Relaxed structures: LaY2NC2

Biaxial strain was applied to LaY2NC2 in the (0001) plane. Positive strain is tensile. Indices refer to the conventional cell of the ordered crystal (P-3m1). The atoms and the rest of the lattice relaxed, so that the only stress is the imposed one.

LaY2NC2 (P-3m1), relaxed in r2SCAN (our DFT code):
{"group": "P-3m1", "cell": {"a": 3.609, "c": 9.104}, "sites": [["C", "2d", "1/3", "2/3", 0.8169], ["La", "1a", 0, 0, 0], ["N", "1b", 0, 0, 0.5], ["Y", "2d", "1/3", "2/3", 0.3486]]}

LaY2NC2 (P-3m1), relaxed in LDA (VASP):
{"group": "P-3m1", "cell": {"a": 3.54, "c": 8.926}, "sites": [["C", "2d", "1/3", "2/3", 0.817], ["La", "1a", 0, 0, 0], ["N", "1b", 0, 0, 0.5], ["Y", "2d", "1/3", "2/3", 0.3487]]}

LaY2NC2 (P-3m1), relaxed in r2SCAN+SOC (our DFT code):
{"group": "P-3m1", "cell": {"a": 3.609, "c": 9.088}, "sites": [["C", "2d", "1/3", "2/3", 0.8172], ["La", "1a", 0, 0, 0], ["N", "1b", 0, 0, 0.5], ["Y", "2d", "1/3", "2/3", 0.3483]]}

LaY2NC2 (P-3m1), relaxed in r2SCAN-L (VASP):
{"group": "P-3m1", "cell": {"a": 3.603, "c": 9.071}, "sites": [["C", "2d", "1/3", "2/3", 0.8165], ["La", "1a", 0, 0, 0], ["N", "1b", 0, 0, 0.5], ["Y", "2d", "1/3", "2/3", 0.3483]]}

LaY2NC2 (P-3m1), relaxed in AM05 (SIESTA):
{"group": "P-3m1", "cell": {"a": 3.58, "c": 8.997}, "sites": [["C", "2d", "1/3", "2/3", 0.817], ["La", "1a", 0, 0, 0], ["N", "1b", 0, 0, 0.5], ["Y", "2d", "1/3", "2/3", 0.3481]]}

LaY2NC2 (P-3m1), -2% biaxial strain in the (0001) plane, relaxed in r2SCAN (our DFT code):
{"group": "P-3m1", "cell": {"a": 3.537, "c": 9.223}, "sites": [["C", "2d", "1/3", "2/3", 0.8167], ["La", "1a", 0, 0, 0], ["N", "1b", 0, 0, 0.5], ["Y", "2d", "1/3", "2/3", 0.349]]}

LaY2NC2 (P-3m1), -2% biaxial strain in the (0001) plane, relaxed in PBEsol (our DFT code):
{"group": "P-3m1", "cell": {"a": 3.496, "c": 9.118}, "sites": [["C", "2d", "1/3", "2/3", 0.8172], ["La", "1a", 0, 0, 0], ["N", "1b", 0, 0, 0.5], ["Y", "2d", "1/3", "2/3", 0.349]]}

LaY2NC2 (P-3m1), -2% biaxial strain in the (0001) plane, relaxed in LDA (VASP):
{"group": "P-3m1", "cell": {"a": 3.469, "c": 9.054}, "sites": [["C", "2d", "1/3", "2/3", 0.8168], ["La", "1a", 0, 0, 0], ["N", "1b", 0, 0, 0.5], ["Y", "2d", "1/3", "2/3", 0.3491]]}

LaY2NC2 (P-3m1), -2% biaxial strain in the (0001) plane, relaxed in r2SCAN-L (VASP):
{"group": "P-3m1", "cell": {"a": 3.531, "c": 9.191}, "sites": [["C", "2d", "1/3", "2/3", 0.8162], ["La", "1a", 0, 0, 0], ["N", "1b", 0, 0, 0.5], ["Y", "2d", "1/3", "2/3", 0.3488]]}

LaY2NC2 (P-3m1), -2% biaxial strain in the (0001) plane, relaxed in HSE06 (our DFT code):
{"group": "P-3m1", "cell": {"a": 3.524, "c": 9.247}, "sites": [["C", "2d", "1/3", "2/3", 0.8174], ["La", "1a", 0, 0, 0], ["N", "1b", 0, 0, 0.5], ["Y", "2d", "1/3", "2/3", 0.3501]]}

LaY2NC2 (P-3m1), -2% biaxial strain in the (0001) plane, relaxed in AM05 (SIESTA):
{"group": "P-3m1", "cell": {"a": 3.508, "c": 9.123}, "sites": [["C", "2d", "1/3", "2/3", 0.8167], ["La", "1a", 0, 0, 0], ["N", "1b", 0, 0, 0.5], ["Y", "2d", "1/3", "2/3", 0.3486]]}

LaY2NC2 (P-3m1), -1% biaxial strain in the (0001) plane, relaxed in r2SCAN (our DFT code):
{"group": "P-3m1", "cell": {"a": 3.573, "c": 9.163}, "sites": [["C", "2d", "1/3", "2/3", 0.8168], ["La", "1a", 0, 0, 0], ["N", "1b", 0, 0, 0.5], ["Y", "2d", "1/3", "2/3", 0.3488]]}

LaY2NC2 (P-3m1), -1% biaxial strain in the (0001) plane, relaxed in PBEsol (our DFT code):
{"group": "P-3m1", "cell": {"a": 3.532, "c": 9.056}, "sites": [["C", "2d", "1/3", "2/3", 0.8174], ["La", "1a", 0, 0, 0], ["N", "1b", 0, 0, 0.5], ["Y", "2d", "1/3", "2/3", 0.3488]]}

LaY2NC2 (P-3m1), -1% biaxial strain in the (0001) plane, relaxed in LDA (VASP):
{"group": "P-3m1", "cell": {"a": 3.504, "c": 8.989}, "sites": [["C", "2d", "1/3", "2/3", 0.8169], ["La", "1a", 0, 0, 0], ["N", "1b", 0, 0, 0.5], ["Y", "2d", "1/3", "2/3", 0.3489]]}

LaY2NC2 (P-3m1), -1% biaxial strain in the (0001) plane, relaxed in r2SCAN-L (VASP):
{"group": "P-3m1", "cell": {"a": 3.567, "c": 9.13}, "sites": [["C", "2d", "1/3", "2/3", 0.8164], ["La", "1a", 0, 0, 0], ["N", "1b", 0, 0, 0.5], ["Y", "2d", "1/3", "2/3", 0.3485]]}

LaY2NC2 (P-3m1), -1% biaxial strain in the (0001) plane, relaxed in HSE06 (our DFT code):
{"group": "P-3m1", "cell": {"a": 3.56, "c": 9.179}, "sites": [["C", "2d", "1/3", "2/3", 0.8178], ["La", "1a", 0, 0, 0], ["N", "1b", 0, 0, 0.5], ["Y", "2d", "1/3", "2/3", 0.3497]]}

LaY2NC2 (P-3m1), -1% biaxial strain in the (0001) plane, relaxed in AM05 (SIESTA):
{"group": "P-3m1", "cell": {"a": 3.544, "c": 9.06}, "sites": [["C", "2d", "1/3", "2/3", 0.8169], ["La", "1a", 0, 0, 0], ["N", "1b", 0, 0, 0.5], ["Y", "2d", "1/3", "2/3", 0.3483]]}

LaY2NC2 (P-3m1), +1% biaxial strain in the (0001) plane, relaxed in r2SCAN (our DFT code):
{"group": "P-3m1", "cell": {"a": 3.645, "c": 9.044}, "sites": [["C", "2d", "1/3", "2/3", 0.8169], ["La", "1a", 0, 0, 0], ["N", "1b", 0, 0, 0.5], ["Y", "2d", "1/3", "2/3", 0.3484]]}

LaY2NC2 (P-3m1), +1% biaxial strain in the (0001) plane, relaxed in PBEsol (our DFT code):
{"group": "P-3m1", "cell": {"a": 3.603, "c": 8.934}, "sites": [["C", "2d", "1/3", "2/3", 0.8175], ["La", "1a", 0, 0, 0], ["N", "1b", 0, 0, 0.5], ["Y", "2d", "1/3", "2/3", 0.3484]]}

LaY2NC2 (P-3m1), +1% biaxial strain in the (0001) plane, relaxed in LDA (VASP):
{"group": "P-3m1", "cell": {"a": 3.575, "c": 8.862}, "sites": [["C", "2d", "1/3", "2/3", 0.817], ["La", "1a", 0, 0, 0], ["N", "1b", 0, 0, 0.5], ["Y", "2d", "1/3", "2/3", 0.3486]]}

LaY2NC2 (P-3m1), +1% biaxial strain in the (0001) plane, relaxed in r2SCAN-L (VASP):
{"group": "P-3m1", "cell": {"a": 3.639, "c": 9.01}, "sites": [["C", "2d", "1/3", "2/3", 0.8166], ["La", "1a", 0, 0, 0], ["N", "1b", 0, 0, 0.5], ["Y", "2d", "1/3", "2/3", 0.3481]]}

LaY2NC2 (P-3m1), +1% biaxial strain in the (0001) plane, relaxed in HSE06 (our DFT code):
{"group": "P-3m1", "cell": {"a": 3.632, "c": 9.057}, "sites": [["C", "2d", "1/3", "2/3", 0.8182], ["La", "1a", 0, 0, 0], ["N", "1b", 0, 0, 0.5], ["Y", "2d", "1/3", "2/3", 0.3492]]}

LaY2NC2 (P-3m1), +1% biaxial strain in the (0001) plane, relaxed in AM05 (SIESTA):
{"group": "P-3m1", "cell": {"a": 3.615, "c": 8.933}, "sites": [["C", "2d", "1/3", "2/3", 0.817], ["La", "1a", 0, 0, 0], ["N", "1b", 0, 0, 0.5], ["Y", "2d", "1/3", "2/3", 0.3479]]}

LaY2NC2 (P-3m1), +2% biaxial strain in the (0001) plane, relaxed in r2SCAN (our DFT code):
{"group": "P-3m1", "cell": {"a": 3.681, "c": 8.982}, "sites": [["C", "2d", "1/3", "2/3", 0.8169], ["La", "1a", 0, 0, 0], ["N", "1b", 0, 0, 0.5], ["Y", "2d", "1/3", "2/3", 0.3482]]}

LaY2NC2 (P-3m1), +2% biaxial strain in the (0001) plane, relaxed in PBEsol (our DFT code):
{"group": "P-3m1", "cell": {"a": 3.639, "c": 8.869}, "sites": [["C", "2d", "1/3", "2/3", 0.8173], ["La", "1a", 0, 0, 0], ["N", "1b", 0, 0, 0.5], ["Y", "2d", "1/3", "2/3", 0.3483]]}

LaY2NC2 (P-3m1), +2% biaxial strain in the (0001) plane, relaxed in LDA (VASP):
{"group": "P-3m1", "cell": {"a": 3.611, "c": 8.796}, "sites": [["C", "2d", "1/3", "2/3", 0.8169], ["La", "1a", 0, 0, 0], ["N", "1b", 0, 0, 0.5], ["Y", "2d", "1/3", "2/3", 0.3484]]}

LaY2NC2 (P-3m1), +2% biaxial strain in the (0001) plane, relaxed in r2SCAN+SOC (our DFT code):
{"group": "P-3m1", "cell": {"a": 3.681, "c": 8.967}, "sites": [["C", "2d", "1/3", "2/3", 0.8172], ["La", "1a", 0, 0, 0], ["N", "1b", 0, 0, 0.5], ["Y", "2d", "1/3", "2/3", 0.3479]]}

LaY2NC2 (P-3m1), +2% biaxial strain in the (0001) plane, relaxed in r2SCAN-L (VASP):
{"group": "P-3m1", "cell": {"a": 3.675, "c": 8.948}, "sites": [["C", "2d", "1/3", "2/3", 0.8165], ["La", "1a", 0, 0, 0], ["N", "1b", 0, 0, 0.5], ["Y", "2d", "1/3", "2/3", 0.3478]]}

LaY2NC2 (P-3m1), +2% biaxial strain in the (0001) plane, relaxed in HSE06 (our DFT code):
{"group": "P-3m1", "cell": {"a": 3.668, "c": 8.995}, "sites": [["C", "2d", "1/3", "2/3", 0.8184], ["La", "1a", 0, 0, 0], ["N", "1b", 0, 0, 0.5], ["Y", "2d", "1/3", "2/3", 0.349]]}

LaY2NC2 (P-3m1), +2% biaxial strain in the (0001) plane, relaxed in AM05 (SIESTA):
{"group": "P-3m1", "cell": {"a": 3.651, "c": 8.866}, "sites": [["C", "2d", "1/3", "2/3", 0.817], ["La", "1a", 0, 0, 0], ["N", "1b", 0, 0, 0.5], ["Y", "2d", "1/3", "2/3", 0.3477]]}

LaY2NC2 (P-3m1), +2% biaxial strain in the (0001) plane, other dimensions held, relaxed in r2SCAN (our DFT code):
{"group": "P-3m1", "cell": {"a": 3.681, "c": 9.104}, "sites": [["C", "2d", "1/3", "2/3", 0.8172], ["La", "1a", 0, 0, 0], ["N", "1b", 0, 0, 0.5], ["Y", "2d", "1/3", "2/3", 0.3483]]}

LaY2NC2 (P-3m1), +2% biaxial strain in the (0001) plane, other dimensions held, relaxed in PBEsol (our DFT code):
{"group": "P-3m1", "cell": {"a": 3.639, "c": 8.995}, "sites": [["C", "2d", "1/3", "2/3", 0.8177], ["La", "1a", 0, 0, 0], ["N", "1b", 0, 0, 0.5], ["Y", "2d", "1/3", "2/3", 0.3484]]}

LaY2NC2 (P-3m1), +2% biaxial strain in the (0001) plane, other dimensions held, relaxed in LDA (VASP):
{"group": "P-3m1", "cell": {"a": 3.611, "c": 8.927}, "sites": [["C", "2d", "1/3", "2/3", 0.8171], ["La", "1a", 0, 0, 0], ["N", "1b", 0, 0, 0.5], ["Y", "2d", "1/3", "2/3", 0.3487]]}

LaY2NC2 (P-3m1), +2% biaxial strain in the (0001) plane, other dimensions held, relaxed in r2SCAN-L (VASP):
{"group": "P-3m1", "cell": {"a": 3.675, "c": 9.071}, "sites": [["C", "2d", "1/3", "2/3", 0.8168], ["La", "1a", 0, 0, 0], ["N", "1b", 0, 0, 0.5], ["Y", "2d", "1/3", "2/3", 0.348]]}

LaY2NC2 (P-3m1), +2% biaxial strain in the (0001) plane, other dimensions held, relaxed in HSE06 (our DFT code):
{"group": "P-3m1", "cell": {"a": 3.668, "c": 9.117}, "sites": [["C", "2d", "1/3", "2/3", 0.8186], ["La", "1a", 0, 0, 0], ["N", "1b", 0, 0, 0.5], ["Y", "2d", "1/3", "2/3", 0.3492]]}

LaY2NC2 (P-3m1), +2% biaxial strain in the (0001) plane, other dimensions held, relaxed in AM05 (SIESTA):
{"group": "P-3m1", "cell": {"a": 3.651, "c": 8.997}, "sites": [["C", "2d", "1/3", "2/3", 0.8171], ["La", "1a", 0, 0, 0], ["N", "1b", 0, 0, 0.5], ["Y", "2d", "1/3", "2/3", 0.3479]]}
